Relaxed structures: In4HfGeSi2O14

In In4HfGeSi2O14, every In atom was replaced by Al, Sc or Ga. Each began in the structure of In4HfGeSi2O14, and the atoms and the lattice relaxed within its symmetry.

Al4HfGeSi2O14 (Cm), unstable to distortion according to a learned potential, relaxed in PBEsol (VASP):
{"group": "Cm", "cell": {"a": 10.077, "b": 7.695, "c": 6.429, "beta": 106.95}, "sites": [["Al", "4b", 0.0106, 0.1976, 0.5635], ["Al", "4b", 0.0293, 0.308, 0.0723], ["Ge", "2a", 0.2121, 0.5, 0.4596], ["Hf", "2a", 0.2216, 0, 0.9397], ["O", "2a", 0.1484, 0, 0.5919], ["O", "2a", 0.1757, 0.5, 0.1247], ["O", "2a", 0.1916, 0, 0.2208], ["O", "2a", 0.2121, 0.5, 0.7353], ["O", "2a", 0.3982, 0.5, 0.4935], ["O", "2a", 0.4243, 0, 0.9852], ["O", "4b", 0.0892, 0.204, 0.8616], ["O", "4b", 0.0929, 0.3144, 0.3779], ["O", "4b", 0.3655, 0.1737, 0.5494], ["O", "4b", 0.3819, 0.3208, 0.0654], ["Si", "2a", 0.279, 0, 0.4762], ["Si", "2a", 0.2985, 0.5, 0.9929]]}

Sc4HfGeSi2O14 (Cm), relaxed in PBEsol (VASP):
{"group": "Cm", "cell": {"a": 10.669, "b": 8.655, "c": 6.499, "beta": 114.41}, "sites": [["Ge", "2a", 0.2948, 0, 0.5339], ["Hf", "2a", 0.2995, 0.5, 0.0611], ["O", "2a", 0.1083, 0.5, 0.0163], ["O", "2a", 0.1251, 0, 0.5189], ["O", "2a", 0.2574, 0, 0.245], ["O", "2a", 0.2729, 0.5, 0.7497], ["O", "2a", 0.3411, 0, 0.9253], ["O", "2a", 0.3513, 0.5, 0.4256], ["O", "4b", 0.1036, 0.1573, 0.873], ["O", "4b", 0.1159, 0.3438, 0.3821], ["O", "4b", 0.397, 0.1682, 0.6323], ["O", "4b", 0.4031, 0.3086, 0.1542], ["Sc", "4b", 0.0082, 0.1987, 0.5038], ["Sc", "4b", 0.4925, 0.188, 0.9915], ["Si", "2a", 0.1991, 0, 0.9732], ["Si", "2a", 0.2099, 0.5, 0.4769]]}

Ga4HfGeSi2O14 (Cm), unstable to distortion according to a learned potential, relaxed in PBEsol (VASP):
{"group": "Cm", "cell": {"a": 10.3, "b": 7.909, "c": 6.5, "beta": 107.55}, "sites": [["Ga", "4b", 0.0076, 0.2012, 0.5551], ["Ga", "4b", 0.0276, 0.3062, 0.0662], ["Ge", "2a", 0.2124, 0.5, 0.4613], ["Hf", "2a", 0.2199, 0, 0.9381], ["O", "2a", 0.1509, 0, 0.5904], ["O", "2a", 0.1779, 0.5, 0.1244], ["O", "2a", 0.1993, 0, 0.2219], ["O", "2a", 0.2154, 0.5, 0.7369], ["O", "2a", 0.3941, 0.5, 0.4918], ["O", "2a", 0.4187, 0, 0.9812], ["O", "4b", 0.0936, 0.2002, 0.8613], ["O", "4b", 0.0969, 0.3186, 0.3786], ["O", "4b", 0.3616, 0.171, 0.557], ["O", "4b", 0.3799, 0.3247, 0.0719], ["Si", "2a", 0.2784, 0, 0.4784], ["Si", "2a", 0.2982, 0.5, 0.9953]]}

Sc4HfGeSi2O14 (Cm), held on the lattice of In4HfGeSi2O14, relaxed in r2SCAN (VASP):
{"group": "Cm", "cell": {"a": 10.79, "b": 8.834, "c": 6.613, "beta": 115.01}, "sites": [["Ge", "2a", 0.2942, 0, 0.5249], ["Hf", "2a", 0.3006, 0.5, 0.0608], ["O", "2a", 0.1088, 0.5, 0.014], ["O", "2a", 0.1286, 0, 0.5217], ["O", "2a", 0.2495, 0, 0.239], ["O", "2a", 0.2727, 0.5, 0.751], ["O", "2a", 0.342, 0, 0.9376], ["O", "2a", 0.3471, 0.5, 0.4236], ["O", "4b", 0.1035, 0.1548, 0.8707], ["O", "4b", 0.1155, 0.3477, 0.3869], ["O", "4b", 0.397, 0.1638, 0.6299], ["O", "4b", 0.4075, 0.3139, 0.1541], ["Sc", "4b", 0.0097, 0.1986, 0.5047], ["Sc", "4b", 0.4912, 0.1853, 0.9905], ["Si", "2a", 0.1976, 0, 0.9717], ["Si", "2a", 0.21, 0.5, 0.4815]]}

Sc4HfGeSi2O14 (Cm), held on the lattice of In4HfGeSi2O14, relaxed in PBEsol (VASP):
{"group": "Cm", "cell": {"a": 10.818, "b": 8.845, "c": 6.583, "beta": 115.05}, "sites": [["Ge", "2a", 0.295, 0, 0.5288], ["Hf", "2a", 0.3006, 0.5, 0.0619], ["O", "2a", 0.1092, 0.5, 0.0184], ["O", "2a", 0.1282, 0, 0.5234], ["O", "2a", 0.2513, 0, 0.2406], ["O", "2a", 0.2699, 0.5, 0.7499], ["O", "2a", 0.3423, 0, 0.9341], ["O", "2a", 0.3476, 0.5, 0.4238], ["O", "4b", 0.1026, 0.1558, 0.8701], ["O", "4b", 0.1138, 0.3465, 0.3841], ["O", "4b", 0.3986, 0.1646, 0.6314], ["O", "4b", 0.4082, 0.3143, 0.1539], ["Sc", "4b", 0.0098, 0.1987, 0.5043], ["Sc", "4b", 0.4922, 0.1853, 0.9917], ["Si", "2a", 0.1973, 0, 0.97], ["Si", "2a", 0.2084, 0.5, 0.4779]]}
